Relaxed structures: NiAuSn8

Biaxial strain was applied to NiAuSn8 in the (100) plane. Positive strain is tensile. Indices refer to the conventional cell of the ordered crystal (C222). The atoms and the rest of the lattice relaxed, so that the only stress is the imposed one.

NiAuSn8 (C222), -2.4% biaxial strain in the (100) plane, relaxed in PBEsol (VASP):
{"group": "C222", "cell": {"a": 6.519, "b": 11.153, "c": 6.274}, "sites": [["Au", "2b", 0, 0.5, 0], ["Ni", "2d", 0, 0, 0.5], ["Sn", "8l", 0.1515, 0.1286, 0.8201], ["Sn", "8l", 0.1769, 0.3757, 0.3432]]}

NiAuSn8 (C222), -1.2% biaxial strain in the (100) plane, relaxed in PBEsol (VASP):
{"group": "C222", "cell": {"a": 6.457, "b": 11.29, "c": 6.351}, "sites": [["Au", "2a", 0, 0, 0], ["Ni", "2c", 0, 0.5, 0.5], ["Sn", "8l", 0.1528, 0.372, 0.1807], ["Sn", "8l", 0.1776, 0.124, 0.6572]]}

NiAuSn8 (C222), +1.2% biaxial strain in the (100) plane, relaxed in PBEsol (VASP):
{"group": "C222", "cell": {"a": 6.352, "b": 11.564, "c": 6.505}, "sites": [["Au", "2a", 0, 0, 0], ["Ni", "2c", 0, 0.5, 0.5], ["Sn", "8l", 0.1554, 0.3728, 0.1829], ["Sn", "8l", 0.1787, 0.1235, 0.6583]]}

NiAuSn8 (C222), +2.4% biaxial strain in the (100) plane, relaxed in PBEsol (VASP):
{"group": "C222", "cell": {"a": 6.307, "b": 11.702, "c": 6.582}, "sites": [["Au", "2a", 0, 0, 0], ["Ni", "2c", 0, 0.5, 0.5], ["Sn", "8l", 0.1568, 0.3731, 0.1842], ["Sn", "8l", 0.1795, 0.1233, 0.6589]]}

NiAuSn8 (C222), +2.4% biaxial strain in the (100) plane, relaxed in r2SCAN (VASP):
{"group": "C222", "cell": {"a": 6.341, "b": 11.813, "c": 6.62}, "sites": [["Au", "2a", 0, 0, 0], ["Ni", "2c", 0, 0.5, 0.5], ["Sn", "8l", 0.1594, 0.3735, 0.183], ["Sn", "8l", 0.1829, 0.1232, 0.6569]]}

NiAuSn8 (C222), +2.4% biaxial strain in the (100) plane, other dimensions held, relaxed in PBEsol (VASP):
{"group": "C222", "cell": {"a": 6.4, "b": 11.702, "c": 6.582}, "sites": [["Au", "2a", 0, 0, 0], ["Ni", "2c", 0, 0.5, 0.5], ["Sn", "8l", 0.1562, 0.3741, 0.1836], ["Sn", "8l", 0.1796, 0.1225, 0.6582]]}
